Trigonal CrGaB2O6 from first principles

The starting structure is a calculated one from the Alexandria database (agm002361495).

How was it computed?
We optimised the atoms and lattice with plane-wave PBEsol in VASP, keeping the symmetry. We then ran the hybrid HSE06 (VASP) on the result. For comparison we relaxed it with the machine-learned potential PET-OMat-S.

Computing times, on virtual CPUs of a shared Intel Xeon server
Method | k-points | One run
PBEsol (VASP) | 6×6×6 | not given
rSCAN (GPAW) | 6×6×6 | 7.2 min on 6 CPUs
HSE06 (VASP) | 4×4×4 | not given
PET-OMat-S | n/a | under 1 s on 1 CPU
PBEsol+DMFT (w2dynamics) | 10×10×10 | not given
One run is the wall time to compute the 10-atom cell from scratch, at fixed geometry with those k-points, plus any analysis of its bands, orbitals and charges, which differs between methods. DMFT's k-points and times are for primitive cells, which can have fewer atoms, and one run covers its bands and all the iterations of its loop.

Bulk CrGaB2O6 was computed with parallel spins. At its relaxed geometry under PBEsol, one antiparallel start ends within 15 meV per magnetic atom, so the true order is left open.

What does the calculation predict?
Method | Band gap (eV) | Formation energy (eV/atom) | Spin moment per atom (μB) | Volume per atom (Å³)
PBEsol | 2.09 | −2.232 | 0.30 | 8.59
HSE06 | 5.11 | n/a | 0.30 | n/a
PET-OMat-S | n/a | n/a | n/a | 8.99

In PBEsol the valence edge is mainly Cr d and O p; the conduction edge is mainly Cr d. Dynamical mean-field theory (PBEsol+DMFT in w2dynamics; U = 5.7 eV and J = 0.7 eV on Cr d; a static U of 8 eV on O p) describes the paramagnet at 600 K. Such results depend on U and J, and a gap is typically 0.6 eV off. The paramagnet is an insulator, whose states are 82% Cr d just below the gap and 85% just above. It has a gap of about 3.4 eV and unscreened d moments of up to 3.0 μB.

What is known of its stability?
At 0 K, PBEsol finds no imaginary vibration at the zone centre.

Where are the atoms?
The crystal is trigonal (R-3). Its primitive cell in POSCAR format:
CrGaB2O6
1.0
-4.7228 2.2911 1.3228
-4.7228 0 -2.6455
-4.7228 -2.2911 1.3228
B O Cr Ga
2 6 1 1
Direct
0.7501 0.7501 0.7501
0.2499 0.2499 0.2499
0.5509 0.9476 0.2516
0.4491 0.0524 0.7484
0.9476 0.2516 0.5509
0.0524 0.7484 0.4491
0.2516 0.5509 0.9476
0.7484 0.4491 0.0524
0.5 0.5 0.5
0 0 0